Relaxed structures: Pb4Sn2S5Se

In Pb4Sn2S5Se, one S atom in 20 (site 1 of 5) was replaced by P, As or Br. All runs used one cell of 48 atoms, in which the atoms and the lattice relaxed.

Pb4Sn2S5Se (Pm), relaxed in rVV10 (our DFT code):
{"group": "Pm", "cell": {"a": 6.083, "b": 4.248, "c": 12.741, "beta": 90.05}, "sites": [["Pb", "1a", 0.2613, 0, 0.916], ["Pb", "1b", 0.7491, 0.5, 0.4163], ["Pb", "1b", 0.758, 0.5, 0.7498], ["Pb", "1b", 0.7584, 0.5, 0.0828], ["S", "1a", 0.7165, 0, 0.2494], ["S", "1a", 0.7166, 0, 0.5841], ["S", "1a", 0.7455, 0, 0.9168], ["S", "1b", 0.2568, 0.5, 0.0853], ["S", "1b", 0.2569, 0.5, 0.75], ["Se", "1b", 0.2458, 0.5, 0.4176], ["Sn", "1a", 0.2674, 0, 0.5878], ["Sn", "1a", 0.2679, 0, 0.2441]]}

Pb4Sn2S5Se (Pm), relaxed in LDA (CP2K):
{"group": "Pm", "cell": {"a": 5.863, "b": 4.097, "c": 12.275, "beta": 90.03}, "sites": [["Pb", "1a", 0.2636, 0, 0.9168], ["Pb", "1b", 0.7497, 0.5, 0.4168], ["Pb", "1b", 0.7609, 0.5, 0.7506], ["Pb", "1b", 0.7617, 0.5, 0.0829], ["S", "1a", 0.7229, 0, 0.2492], ["S", "1a", 0.7232, 0, 0.5842], ["S", "1a", 0.743, 0, 0.9167], ["S", "1b", 0.2483, 0.5, 0.0842], ["S", "1b", 0.2487, 0.5, 0.7487], ["Se", "1b", 0.2434, 0.5, 0.4164], ["Sn", "1a", 0.2671, 0, 0.5885], ["Sn", "1a", 0.2674, 0, 0.2451]]}

P substituting for S (site 1 of 5) in Pb4Sn2S5Se (Pm), 1 in 20, relaxed in rVV10 (our DFT code):
48
Lattice="-6.0136 8.4937 0.9688 -6.0136 -8.4937 0.9688 2.0235 0 12.5569" pbc="T T T"
Pb -1.362 0 1.293
S -4.309 -4.244 1.768
S -4.3 0 1.767
S -4.309 4.244 1.768
Pb -7.446 -4.243 2.274
Pb -7.529 0 2.288
Pb -7.446 4.243 2.274
P -10.351 0 2.741
S -1.012 -2.138 3.405
S -1.012 2.138 3.405
Pb -4.096 -6.428 3.82
Pb -4.096 6.428 3.82
Pb -4.079 -2.11 3.857
Pb -4.079 2.11 3.857
S -7.01 -2.132 4.393
S -7.01 2.132 4.393
Sn -0.793 0 5.436
S -3.44 -4.22 5.929
S -3.447 0 5.899
S -3.44 4.22 5.929
Sn -6.813 -4.251 6.384
Sn -6.801 0 6.407
Sn -6.813 4.251 6.384
S -9.456 0 6.898
Pb -3.324 -6.35 8.05
Pb -3.324 -2.143 8.051
Pb -3.324 2.143 8.051
Pb -3.324 6.35 8.05
Se -6.293 -6.391 8.527
Se -6.299 -2.125 8.53
Se -6.299 2.125 8.53
Se -6.293 6.391 8.527
Sn -0.099 0 9.74
S -2.767 -4.219 10.102
S -2.765 0 10.132
S -2.767 4.219 10.102
Sn -6.113 -4.249 10.73
Sn -6.109 0 10.703
Sn -6.113 4.249 10.73
S -8.784 0 11.071
S 0.329 -2.136 11.735
S 0.329 2.136 11.735
Pb -2.726 -6.429 12.309
Pb -2.722 -2.111 12.268
Pb -2.722 2.111 12.268
Pb -2.726 6.429 12.309
S -5.676 -2.134 12.679
S -5.676 2.134 12.679

P substituting for S (site 1 of 5) in Pb4Sn2S5Se (Pm), 1 in 20, relaxed in LDA (CP2K):
48
Lattice="-5.7826 8.1927 0.9311 -5.7826 -8.1927 0.9311 1.9503 0 12.097" pbc="T T T"
Pb -1.308 0 1.244
S -4.136 -4.099 1.701
S -4.132 0 1.701
S -4.136 4.099 1.701
Pb -7.159 -4.094 2.187
Pb -7.23 0 2.2
Pb -7.159 4.094 2.187
P -9.951 0 2.637
S -0.966 -2.056 3.281
S -0.966 2.056 3.281
Pb -3.925 -6.201 3.672
Pb -3.911 -2.035 3.711
Pb -3.911 2.035 3.711
Pb -3.925 6.201 3.672
S -6.739 -2.054 4.228
S -6.739 2.054 4.228
Sn -0.743 0 5.229
S -3.343 -4.072 5.715
S -3.349 0 5.685
S -3.343 4.072 5.715
Sn -6.529 -4.101 6.151
Sn -6.52 0 6.164
Sn -6.529 4.101 6.151
S -9.128 0 6.646
Pb -3.192 -6.126 7.752
Pb -3.19 -2.07 7.753
Pb -3.19 2.07 7.753
Pb -3.192 6.126 7.752
Se -6.052 -6.158 8.213
Se -6.057 -2.052 8.215
Se -6.057 2.052 8.215
Se -6.052 6.158 8.213
Sn -0.074 0 9.384
S -2.695 -4.071 9.739
S -2.695 4.071 9.739
S -2.691 0 9.769
Sn -5.857 -4.1 10.324
Sn -5.852 0 10.307
Sn -5.857 4.1 10.324
S -8.479 0 10.67
S 0.328 -2.055 11.3
S 0.328 2.055 11.3
Pb -2.607 -2.037 11.816
Pb -2.607 2.037 11.816
Pb -2.605 -6.202 11.859
Pb -2.605 6.202 11.859
S -5.45 -2.055 12.213
S -5.45 2.055 12.213

As substituting for S (site 1 of 5) in Pb4Sn2S5Se (Pm), 1 in 20, relaxed in rVV10 (our DFT code):
48
Lattice="-6.0224 8.5027 0.9703 -6.0224 -8.5027 0.9703 2.0258 0 12.5727" pbc="T T T"
Pb -1.393 0 1.3
S -4.319 -4.244 1.771
S -4.323 0 1.772
S -4.319 4.244 1.771
Pb -7.463 -4.245 2.278
Pb -7.486 0 2.281
Pb -7.463 4.245 2.278
As -10.376 0 2.746
S -1.022 -2.145 3.409
S -1.022 2.145 3.409
Pb -4.103 -6.396 3.859
Pb -4.083 -2.115 3.866
Pb -4.083 2.115 3.866
Pb -4.103 6.396 3.859
S -7.02 -2.135 4.403
S -7.02 2.135 4.403
Sn -0.793 0 5.437
S -3.438 -4.212 5.948
S -3.446 0 5.903
S -3.438 4.212 5.948
Sn -6.82 -4.257 6.399
Sn -6.814 0 6.411
Sn -6.82 4.257 6.399
S -9.466 0 6.911
Pb -3.326 -6.365 8.06
Pb -3.328 -2.134 8.061
Pb -3.328 2.134 8.061
Pb -3.326 6.365 8.06
Se -6.298 -6.403 8.538
Se -6.307 -2.131 8.54
Se -6.307 2.131 8.54
Se -6.298 6.403 8.538
Sn -0.097 0 9.758
S -2.768 -4.212 10.101
S -2.762 0 10.148
S -2.768 4.212 10.101
Sn -6.121 -4.257 10.736
Sn -6.119 0 10.723
Sn -6.121 4.257 10.736
S -8.794 0 11.08
S 0.324 -2.144 11.751
S 0.324 2.144 11.751
Pb -2.746 -6.396 12.292
Pb -2.729 -2.115 12.28
Pb -2.729 2.115 12.28
Pb -2.746 6.396 12.292
S -5.682 -2.136 12.691
S -5.682 2.136 12.691

As substituting for S (site 1 of 5) in Pb4Sn2S5Se (Pm), 1 in 20, relaxed in LDA (CP2K):
48
Lattice="-5.79 8.2017 0.9339 -5.79 -8.2017 0.9339 1.9496 0 12.1139" pbc="T T T"
Pb -1.336 0 1.253
S -4.143 -4.097 1.703
S -4.15 0 1.705
S -4.143 4.097 1.703
Pb -7.173 -4.097 2.193
Pb -7.197 0 2.198
Pb -7.173 4.097 2.193
As -9.974 0 2.644
S -0.972 -2.064 3.286
S -0.972 2.064 3.286
Pb -3.931 -6.176 3.709
Pb -3.918 -2.04 3.721
Pb -3.918 2.04 3.721
Pb -3.931 6.176 3.709
S -6.745 -2.059 4.238
S -6.745 2.059 4.238
Sn -0.746 0 5.237
S -3.344 -4.066 5.732
S -3.35 0 5.692
S -3.344 4.066 5.732
Sn -6.538 -4.107 6.165
Sn -6.53 0 6.178
Sn -6.538 4.107 6.165
S -9.136 0 6.662
Pb -3.194 -2.062 7.765
Pb -3.194 2.062 7.765
Se -6.059 -6.17 8.226
Se -6.066 -2.054 8.227
Se -6.066 2.054 8.227
Se -6.059 6.17 8.226
Pb -8.984 -2.064 8.699
Pb -8.984 2.064 8.699
Sn -0.076 0 9.398
S -2.698 -4.066 9.742
S -2.698 4.066 9.742
S -2.691 0 9.781
Sn -5.866 -4.107 10.338
Sn -5.863 0 10.325
Sn -5.866 4.107 10.338
S -8.489 0 10.68
S 0.319 -2.064 11.316
S 0.319 2.064 11.316
Pb -2.622 -6.176 11.848
Pb -2.612 -2.04 11.831
Pb -2.612 2.04 11.831
Pb -2.622 6.176 11.848
S -5.459 -2.059 12.228
S -5.459 2.059 12.228

Br substituting for S (site 1 of 5) in Pb4Sn2S5Se (Pm), 1 in 20, relaxed in rVV10 (our DFT code):
48
Lattice="-6.0126 8.5435 0.9699 -6.0126 -8.5435 0.9699 2.0329 0 12.6323" pbc="T T T"
Pb -1.516 0 1.331
S -4.341 -4.269 1.781
S -4.358 0 1.784
S -4.341 4.269 1.781
Pb -7.398 -4.27 2.28
Pb -7.216 0 2.251
Pb -7.398 4.27 2.28
Br -10.368 0 2.753
S -0.987 -2.127 3.405
S -0.987 2.127 3.405
Pb -4.042 -2.156 3.916
Pb -4.042 2.156 3.916
Pb -4.026 -6.266 4.016
Pb -4.026 6.266 4.016
S -7.001 -2.127 4.371
S -7.001 2.127 4.371
Sn -0.762 0 5.428
S -3.523 -4.255 5.987
S -3.511 0 5.951
S -3.523 4.255 5.987
Sn -6.793 0 6.401
Sn -6.755 -4.274 6.472
Sn -6.755 4.274 6.472
S -9.531 0 6.918
Pb -3.334 -2.071 8.101
Pb -3.334 2.071 8.101
Se -6.305 -6.398 8.567
Se -6.305 -2.143 8.567
Se -6.305 2.143 8.567
Se -6.305 6.398 8.567
Pb -9.343 -2.092 9.07
Pb -9.343 2.092 9.07
Sn -0.052 0 9.835
S -2.848 -4.255 10.165
S -2.826 0 10.195
S -2.848 4.255 10.165
Sn -6.07 -4.274 10.731
Sn -6.07 4.274 10.731
Sn -6.083 0 10.808
S -8.845 0 11.169
Pb -2.708 -6.266 12.195
Pb -2.708 6.266 12.195
Pb -2.693 -2.155 12.297
Pb -2.693 2.155 12.297
S -5.648 -6.413 12.764
S -5.649 -2.128 12.769
S -5.649 2.128 12.769
S -5.648 6.413 12.764

Br substituting for S (site 1 of 5) in Pb4Sn2S5Se (Pm), 1 in 20, relaxed in LDA (CP2K):
48
Lattice="-5.7919 8.2444 0.9306 -5.7919 -8.2444 0.9306 1.9686 0 12.1848" pbc="T T T"
Pb -1.46 0 1.262
S -4.179 -4.116 1.713
S -4.197 0 1.715
S -4.179 4.116 1.713
Pb -6.953 0 2.146
Pb -7.114 -4.12 2.175
Pb -7.114 4.12 2.175
Br -9.987 0 2.645
Pb -3.881 -2.08 3.761
Pb -3.881 2.08 3.761
Pb -3.863 -6.044 3.861
Pb -3.863 6.044 3.861
S -6.73 -6.182 4.243
S -6.73 -2.062 4.237
S -6.73 2.062 4.237
S -6.73 6.182 4.243
Sn -0.695 0 5.229
S -3.418 0 5.747
S -3.444 -4.104 5.773
S -3.444 4.104 5.773
Sn -6.476 -4.124 6.206
Sn -6.504 0 6.168
Sn -6.476 4.124 6.206
S -9.215 0 6.679
Pb -3.204 -1.993 7.802
Pb -3.204 1.993 7.802
Se -6.072 -6.182 8.283
Se -6.071 -2.059 8.284
Se -6.071 2.059 8.284
Se -6.072 6.182 8.283
Pb -8.994 -2.018 8.733
Pb -8.994 2.018 8.733
Sn -0.016 0 9.452
S -2.785 -4.103 9.809
S -2.771 0 9.828
S -2.785 4.103 9.809
Sn -5.815 -4.124 10.333
Sn -5.815 4.124 10.333
Sn -5.825 0 10.383
S -8.567 0 10.762
Pb -2.591 -6.048 11.752
Pb -2.591 6.048 11.752
Pb -2.576 -2.081 11.851
Pb -2.576 2.081 11.851
S -5.424 -6.186 12.328
S -5.42 -2.059 12.331
S -5.42 2.059 12.331
S -5.424 6.186 12.328
